Relaxed structures: ScAlCl6

One point defect at a time was put into ScAlCl6: Cl vacancy (site 2 of 2); Cl-on-Al antisite; Al-on-Sc antisite. The perfect cell has 32 atoms. Its lattice was held, and the atoms relaxed.

ScAlCl6 (R3), relaxed in rev-vdW-DF2 (VASP):
{"group": "R3", "cell": {"a": 6.154, "c": 17.372}, "sites": [["Al", "3a", 0, 0, 0.3334], ["Cl", "9b", 0.0103, 0.3137, 0.2548], ["Cl", "9b", 0.0136, 0.6981, 0.412], ["Sc", "3a", 0, 0, 0.6662]]}

A neutral Cl vacancy (site 2 of 2) in ScAlCl6 (R3), 32-atom cell, spin-polarized, relaxed in r2SCAN+D3(BJ) (VASP):
31
Lattice="-6.1502 3.5508 -5.8026 0 7.1016 5.8026 6.1502 3.5508 -5.8026" pbc="T T T"
Cl -2.241 6.929 -7.185
Cl 1.259 5.481 -7.002
Cl 1.06 9.009 -7.024
Al 3.27 5.087 -6.066
Sc -0.219 7.205 -5.881
Al -3.148 5.311 -5.774
Al 0.085 10.667 -5.733
Cl 2.234 3.679 -4.553
Cl -1.242 5.43 -4.472
Cl -4.002 3.646 -4.412
Cl 4.732 5.547 -4.421
Cl -4.148 6.932 -4.415
Cl 1.938 10.765 -4.357
Cl -0.964 12.29 -4.418
Cl -0.823 9.032 -4.341
Cl 4.085 10.578 -1.494
Cl -2.084 3.327 -1.418
Cl 0.866 5.441 -1.406
Cl -1.877 7.208 -1.379
Cl 1.066 8.675 -1.383
Cl -2.228 10.776 -1.36
Cl 1.08 1.791 -1.301
Cl 4.341 7.077 -1.295
Cl -5.129 8.705 -1.327
Sc -0.006 3.594 -0.011
Al -0.012 7.116 -0.026
Sc 3.104 8.766 0.033
Sc -3.049 8.912 0.021
Cl -0.959 5.482 1.315
Cl -0.932 8.76 1.327
Cl 1.873 7.094 1.358

A neutral Cl vacancy (site 2 of 2) in ScAlCl6 (R3), 32-atom cell, spin-polarized, relaxed in rev-vdW-DF2 (VASP):
31
Lattice="-6.1538 3.5529 -5.7906 0 7.1058 5.7906 6.1538 3.5529 -5.7906" pbc="T T T"
Cl -2.229 6.951 -7.19
Cl 1.239 5.474 -7.005
Cl 1.053 8.991 -7.034
Al 3.275 5.098 -6.041
Sc -0.225 7.199 -5.895
Al -3.159 5.307 -5.763
Al 0.08 10.674 -5.725
Cl 2.226 3.689 -4.522
Cl -1.215 5.444 -4.463
Cl -4.011 3.64 -4.389
Cl 4.767 5.542 -4.394
Cl -4.139 6.952 -4.402
Cl -0.964 12.293 -4.391
Cl -0.828 9.002 -4.338
Cl 1.945 10.744 -4.348
Cl 4.096 10.587 -1.492
Cl -2.102 3.36 -1.4
Cl 0.876 5.442 -1.414
Cl -1.889 7.204 -1.384
Cl 1.066 8.695 -1.386
Cl -2.223 10.776 -1.364
Cl 1.071 1.801 -1.314
Cl 4.329 7.083 -1.3
Cl -5.13 8.712 -1.338
Sc -0.003 3.605 -0.006
Al -0.013 7.124 -0.022
Sc 3.102 8.778 0.04
Sc -3.052 8.912 0.025
Cl -0.965 5.483 1.329
Cl -0.937 8.781 1.339
Cl 1.883 7.099 1.37

A neutral Cl-on-Al antisite in ScAlCl6 (R3), 32-atom cell, spin-polarized, relaxed in r2SCAN+D3(BJ) (VASP):
32
Lattice="-6.1502 3.5508 -5.8026 0 7.1016 5.8026 6.1502 3.5508 -5.8026" pbc="T T T"
Cl 1.188 5.421 -7.184
Cl 0.876 9.002 -7.167
Cl -2.079 6.972 -7.142
Al 3.045 5.297 -5.797
Al -3.073 5.36 -5.795
Sc 0.012 7.121 -5.804
Al -0.01 10.659 -5.784
Cl -3.937 3.67 -4.457
Cl -1.174 5.397 -4.455
Cl 1.922 10.739 -4.5
Cl 2.118 3.66 -4.45
Cl 4.93 5.26 -4.392
Cl 2.069 6.899 -4.432
Cl -4.061 6.955 -4.422
Cl -0.842 8.991 -4.414
Cl -0.948 12.285 -4.432
Cl -2.241 7.296 -1.679
Cl 1.251 8.896 -1.571
Cl -5.266 8.77 -1.367
Cl -2.175 10.819 -1.367
Cl 1.172 1.909 -1.317
Cl -2.058 3.362 -1.31
Cl 0.806 5.429 -1.276
Cl 4.235 7.113 -1.29
Cl 3.99 10.772 -1.327
Sc -3.157 8.904 -0.135
Cl -0.082 7.07 0
Sc 3.079 8.868 0.044
Sc -0.074 3.486 0.178
Cl -1.025 8.685 1.29
Cl 2.152 7.235 1.602
Cl -1.075 5.108 1.655

A neutral Cl-on-Al antisite in ScAlCl6 (R3), 32-atom cell, spin-polarized, relaxed in rev-vdW-DF2 (VASP):
32
Lattice="-6.1538 3.5529 -5.7906 0 7.1058 5.7906 6.1538 3.5529 -5.7906" pbc="T T T"
Cl 1.177 5.422 -7.183
Cl 0.886 9.001 -7.163
Cl -2.078 6.986 -7.139
Al 3.045 5.298 -5.788
Al -3.075 5.364 -5.783
Sc 0.012 7.125 -5.794
Al -0.01 10.665 -5.771
Cl 1.935 10.742 -4.481
Cl -3.945 3.666 -4.437
Cl 2.111 3.655 -4.43
Cl 4.945 5.254 -4.378
Cl -1.164 5.399 -4.435
Cl 2.067 6.911 -4.414
Cl -4.067 6.973 -4.405
Cl -0.849 8.989 -4.395
Cl -0.949 12.305 -4.416
Cl -2.262 7.299 -1.685
Cl 1.266 8.922 -1.583
Cl -5.27 8.793 -1.372
Cl -2.161 10.817 -1.371
Cl 1.163 1.906 -1.324
Cl -2.058 3.374 -1.322
Cl 0.814 5.415 -1.287
Cl 4.228 7.112 -1.299
Cl 4.004 10.771 -1.334
Sc -3.16 8.908 -0.137
Cl -0.085 7.075 0.008
Sc 3.071 8.87 0.043
Sc -0.078 3.49 0.177
Cl -1.034 8.707 1.309
Cl 2.179 7.237 1.615
Cl -1.092 5.09 1.668

A neutral Al-on-Sc antisite in ScAlCl6 (R3), 32-atom cell, relaxed in r2SCAN+D3(BJ) (VASP):
{"group": "R3", "cell": {"a": 12.3, "c": 17.408}, "sites": [["Al", "3a", 0, 0, 0.3328], ["Al", "3a", 0, 0, 0.6669], ["Al", "9b", 0.17, 0.8291, 0.9999], ["Cl", "9b", 0.0033, 0.3488, 0.7447], ["Cl", "9b", 0.0052, 0.6569, 0.5889], ["Cl", "9b", 0.0062, 0.8497, 0.745], ["Cl", "9b", 0.0069, 0.1569, 0.589], ["Cl", "9b", 0.0132, 0.191, 0.9217], ["Cl", "9b", 0.0135, 0.8233, 0.0783], ["Cl", "9b", 0.1627, 0.1516, 0.4077], ["Cl", "9b", 0.163, 0.0128, 0.2578], ["Sc", "9b", 0.1663, 0.3336, 0.6673]]}

A neutral Al-on-Sc antisite in ScAlCl6 (R3), 32-atom cell, relaxed in rev-vdW-DF2 (VASP):
{"group": "R3", "cell": {"a": 12.308, "c": 17.372}, "sites": [["Al", "3a", 0, 0, 0.3328], ["Al", "3a", 0, 0, 0.6669], ["Al", "9b", 0.1697, 0.8294, 0.9998], ["Cl", "9b", 0.0034, 0.348, 0.7454], ["Cl", "9b", 0.0053, 0.6578, 0.5882], ["Cl", "9b", 0.0059, 0.8487, 0.7455], ["Cl", "9b", 0.0065, 0.1576, 0.5884], ["Cl", "9b", 0.0122, 0.1893, 0.9211], ["Cl", "9b", 0.0126, 0.824, 0.0789], ["Cl", "9b", 0.163, 0.1528, 0.4084], ["Cl", "9b", 0.1633, 0.012, 0.257], ["Sc", "9b", 0.1663, 0.3335, 0.6673]]}
